Relaxed structures: Sn7GeSi6

In Sn7GeSi6, one Sn atom in 21 (site 6 of 7) was replaced by In or Pb. All runs used one cell of 42 atoms, in which the atoms and the lattice relaxed.

Sn7GeSi6 (R3m), relaxed in r2SCAN:
{"group": "R3m", "cell": {"a": 4.249, "c": 73.642}, "sites": [["Ge", "3a", 0, 0, 0.0669], ["Si", "3a", 0, 0, 0.178], ["Si", "3a", 0, 0, 0.3205], ["Si", "3a", 0, 0, 0.3525], ["Si", "3a", 0, 0, 0.5025], ["Si", "3a", 0, 0, 0.6128], ["Si", "3a", 0, 0, 0.6448], ["Sn", "3a", 0, 0, 0.031], ["Sn", "3a", 0, 0, 0.2133], ["Sn", "3a", 0, 0, 0.4673], ["Sn", "3a", 0, 0, 0.7461], ["Sn", "3a", 0, 0, 0.7844], ["Sn", "3a", 0, 0, 0.8961], ["Sn", "3a", 0, 0, 0.9343]]}

Sn7GeSi6 (started in R3m), relaxed in PBEsol (doubtful: it relaxed to a cell whose proportions differ from the given one's by over 8%):
{"group": "Cm", "cell": {"a": 7.318, "b": 4.226, "c": 24.632, "beta": 95.68}, "sites": [["Ge", "2a", 0.4334, 0.5, 0.8001], ["Si", "2a", 0.1478, 0.5, 0.9432], ["Si", "2a", 0.1797, 0.5, 0.0391], ["Si", "2a", 0.3222, 0.5, 0.4666], ["Si", "2a", 0.355, 0, 0.0651], ["Si", "2a", 0.387, 0, 0.161], ["Si", "2a", 0.4972, 0, 0.4917], ["Sn", "2a", 0.0325, 0.5, 0.5974], ["Sn", "2a", 0.0654, 0, 0.1963], ["Sn", "2a", 0.1037, 0, 0.3109], ["Sn", "2a", 0.2158, 0, 0.6475], ["Sn", "2a", 0.2541, 0, 0.7621], ["Sn", "2a", 0.287, 0.5, 0.361], ["Sn", "2a", 0.4693, 0.5, 0.9079]]}

In substituting for Sn (site 6 of 7) in Sn7GeSi6 (R3m), 1 in 21, relaxed in r2SCAN:
42
Lattice="6.3432 -3.6623 0.0002 6.3432 3.6622 0.0001 -2.1138 1.2204 24.698" pbc="T T T"
Si 4.229 -2.441 0.939
Si 2.114 1.22 0.939
Si 6.342 1.221 0.935
Si 6.343 -1.219 1.618
Si 4.23 2.441 1.618
Si 8.456 2.44 1.618
Si 6.344 -1.214 3.971
Si 4.235 2.438 3.971
Si 8.452 2.438 3.971
Sn 0 0.01 4.857
Sn 4.22 -0.005 4.857
Sn 8.466 -0.005 4.858
Sn 4.288 0.034 7.669
Sn 8.399 0.034 7.67
Sn 6.343 3.594 7.669
Sn 4.229 -2.441 8.871
Sn 2.115 1.22 8.871
In 6.343 1.221 9.01
Si 4.229 -2.442 11.49
Si 2.115 1.22 11.49
Si 6.344 1.22 11.56
Si 2.115 -1.221 12.182
Si 6.344 -1.221 12.182
Si 4.23 2.441 12.18
Sn 2.128 -1.213 14.78
Sn 6.343 -1.237 14.78
Sn 4.214 2.45 14.779
Sn 4.239 0.007 16.005
Sn 8.447 0.006 16.005
Sn 6.343 3.65 16.005
Sn 4.233 0.001 18.821
Sn 8.456 0.001 18.822
Sn 6.344 3.658 18.821
Ge 4.23 -2.442 19.753
Ge 2.115 1.22 19.752
Ge 6.344 1.22 19.764
Sn 4.229 -2.441 22.402
Sn 2.114 1.22 22.402
Sn 6.344 1.22 22.409
Si 2.116 -1.22 23.283
Si 6.344 -1.222 23.283
Si 4.228 2.442 23.28

In substituting for Sn (site 6 of 7) in Sn7GeSi6 (R3m), 1 in 21, relaxed in PBEsol (doubtful: it relaxed to a cell whose proportions differ from the given one's by over 8%):
42
Lattice="6.3115 -3.6439 -0.0003 6.3116 3.6442 -0.0001 -2.1046 1.2151 24.6611" pbc="T T T"
Si 4.208 -2.429 0.949
Si 2.104 1.214 0.95
Si 6.31 1.216 0.946
Si 6.311 -1.213 1.605
Si 4.208 2.429 1.606
Si 8.414 2.429 1.605
Si 6.311 -1.207 3.956
Si 4.213 2.426 3.956
Si 8.408 2.426 3.956
Sn -0.001 0.01 4.84
Sn 4.199 -0.004 4.84
Sn 8.423 -0.004 4.841
Sn 4.278 0.041 7.644
Sn 8.345 0.041 7.646
Sn 6.312 3.563 7.644
Sn 4.208 -2.429 8.857
Sn 2.104 1.215 8.857
In 6.311 1.215 9.023
Si 4.208 -2.429 11.468
Si 2.104 1.215 11.469
Si 6.311 1.215 11.56
Si 2.107 -1.213 12.147
Si 6.311 -1.218 12.147
Si 4.204 2.431 12.147
Sn 2.125 -1.203 14.74
Sn 6.312 -1.239 14.739
Sn 4.188 2.441 14.74
Sn 4.225 0.009 15.991
Sn 8.399 0.01 15.99
Sn 6.312 3.624 15.991
Sn 4.211 0.003 18.797
Sn 8.411 0.003 18.796
Sn 6.31 3.64 18.797
Ge 4.206 -2.428 19.734
Ge 2.102 1.215 19.734
Ge 6.311 1.215 19.749
Sn 4.207 -2.428 22.378
Sn 2.103 1.215 22.378
Sn 6.311 1.215 22.388
Si 2.105 -1.213 23.26
Si 6.311 -1.216 23.259
Si 4.206 2.431 23.257

Pb substituting for Sn (site 6 of 7) in Sn7GeSi6 (R3m), 1 in 21, relaxed in r2SCAN:
42
Lattice="6.3749 -3.6806 0 6.3753 3.6813 0 -2.1251 1.2269 24.6109" pbc="T T T"
Si 4.25 -2.454 0.938
Si 2.125 1.227 0.938
Si 6.375 1.228 0.933
Si 6.375 -1.224 1.602
Si 4.252 2.453 1.601
Si 8.498 2.453 1.602
Si 6.375 -1.223 3.956
Si 4.253 2.453 3.956
Si 8.497 2.453 3.956
Sn 0 0.005 4.825
Sn 4.245 -0.002 4.825
Sn 8.504 -0.002 4.824
Sn 0 0.041 7.644
Sn 4.214 -0.02 7.644
Sn 8.537 -0.021 7.644
Sn 4.25 -2.453 8.883
Sn 2.125 1.227 8.883
Pb 6.376 1.227 8.883
Si 4.25 -2.454 11.486
Si 2.125 1.227 11.486
Si 6.375 1.227 11.532
Si 2.128 -1.225 12.146
Si 6.375 -1.23 12.146
Si 4.247 2.456 12.146
Sn 2.13 -1.224 14.744
Sn 6.375 -1.233 14.744
Sn 4.245 2.457 14.744
Sn 4.254 0.003 15.935
Sn 8.496 0.003 15.935
Sn 6.375 3.676 15.935
Sn 4.251 0.001 18.754
Sn 8.499 0.001 18.754
Sn 6.375 3.68 18.754
Ge 4.25 -2.453 19.676
Ge 2.125 1.227 19.676
Ge 6.375 1.227 19.679
Sn 4.25 -2.453 22.326
Sn 2.125 1.227 22.326
Sn 6.376 1.227 22.328
Si 2.125 -1.227 23.195
Si 6.375 -1.227 23.195
Si 4.25 2.454 23.191

Pb substituting for Sn (site 6 of 7) in Sn7GeSi6 (R3m), 1 in 21, relaxed in PBEsol (doubtful: it relaxed to a cell whose proportions differ from the given one's by over 8%):
42
Lattice="6.3402 -3.6605 0.0005 6.3401 3.6604 0.0002 -2.112 1.2194 24.5793" pbc="T T T"
Si 6.339 1.221 0.946
Si 4.226 -2.44 0.951
Si 2.113 1.22 0.951
Si 6.34 -1.217 1.583
Si 4.228 2.439 1.583
Si 8.451 2.439 1.583
Si 6.34 -1.216 3.934
Si 4.229 2.439 3.933
Si 8.45 2.439 3.934
Sn -0.001 0.005 4.798
Sn 4.222 -0.002 4.798
Sn 8.457 -0.002 4.799
Sn 0.001 0.041 7.611
Sn 4.192 -0.021 7.611
Sn 8.49 -0.021 7.612
Sn 4.228 -2.441 8.89
Sn 2.114 1.219 8.89
Pb 6.341 1.22 8.897
Si 4.228 -2.441 11.488
Si 2.114 1.219 11.488
Si 6.341 1.219 11.543
Si 2.119 -1.219 12.109
Si 6.341 -1.226 12.109
Si 4.224 2.442 12.108
Sn 2.123 -1.218 14.701
Sn 6.343 -1.23 14.701
Sn 4.222 2.443 14.7
Sn 4.235 0.002 15.93
Sn 8.45 0.002 15.931
Sn 6.342 3.652 15.93
Sn 4.229 0.001 18.739
Sn 8.452 0.001 18.74
Sn 6.34 3.658 18.739
Ge 4.227 -2.44 19.668
Ge 2.113 1.22 19.668
Ge 6.341 1.22 19.674
Sn 4.228 -2.44 22.313
Sn 2.113 1.219 22.312
Sn 6.341 1.219 22.317
Si 2.115 -1.22 23.179
Si 6.341 -1.221 23.18
Si 4.227 2.44 23.175
